Relaxed structures: DyAl2

The amount of Hg in DyAl2 was varied, by putting it in place of one Al atom in cells of 24 and 6 atoms. In each cell the atoms and the lattice relaxed.

DyAl2 (Fd-3m), spin-polarized, relaxed in PBE (VASP):
{"group": "Fd-3m", "origin": 2, "cell": {"a": 7.851}, "sites": [["Al", "16c", 0, 0, 0], ["Dy", "8b", 0.125, 0.125, 0.625]]}

Hg substituting for Al in DyAl2 (Fd-3m), 25% Hg, spin-polarized, relaxed in PBE (VASP):
{"group": "R-3m", "cell": {"a": 5.652, "c": 13.975}, "sites": [["Al", "9d", 0, 0.5, 0.5], ["Dy", "6c", 0, 0, 0.378], ["Hg", "3a", 0, 0, 0]]}
